Relaxed structures: AlB7P8

Hydrostatic pressure was applied to AlB7P8. The atoms and the lattice relaxed at each pressure.

AlB7P8 (P-6m2), at 2 GPa, relaxed in PBE+D3(BJ) (GPAW):
{"group": "P-6m2", "cell": {"a": 6.572, "c": 6.506}, "sites": [["Al", "1e", "2/3", "1/3", 0], ["B", "1f", "2/3", "1/3", 0.5], ["B", "3j", 0.1656, 0.3311, 0], ["B", "3k", 0.1668, 0.3336, 0.5], ["P", "1a", 0, 0, 0], ["P", "1d", "1/3", "2/3", 0.5], ["P", "3j", 0.0359, 0.518, 0], ["P", "3k", 0.3332, 0.1666, 0.5]]}

AlB7P8 (P-6m2), at 4 GPa, relaxed in PBE+D3(BJ) (GPAW):
{"group": "P-6m2", "cell": {"a": 6.55, "c": 6.292}, "sites": [["Al", "1e", "2/3", "1/3", 0], ["B", "1f", "2/3", "1/3", 0.5], ["B", "3j", 0.1654, 0.3309, 0], ["B", "3k", 0.1669, 0.3337, 0.5], ["P", "1a", 0, 0, 0], ["P", "1d", "1/3", "2/3", 0.5], ["P", "3j", 0.0363, 0.5181, 0], ["P", "3k", 0.3333, 0.1667, 0.5]]}

AlB7P8 (P-6m2), at 6 GPa, relaxed in PBE+D3(BJ) (GPAW):
{"group": "P-6m2", "cell": {"a": 6.53, "c": 6.123}, "sites": [["Al", "1e", "2/3", "1/3", 0], ["B", "1f", "2/3", "1/3", 0.5], ["B", "3j", 0.1653, 0.3306, 0], ["B", "3k", 0.1669, 0.3339, 0.5], ["P", "1a", 0, 0, 0], ["P", "1d", "1/3", "2/3", 0.5], ["P", "3j", 0.0366, 0.5183, 0], ["P", "3k", 0.3335, 0.1667, 0.5]]}
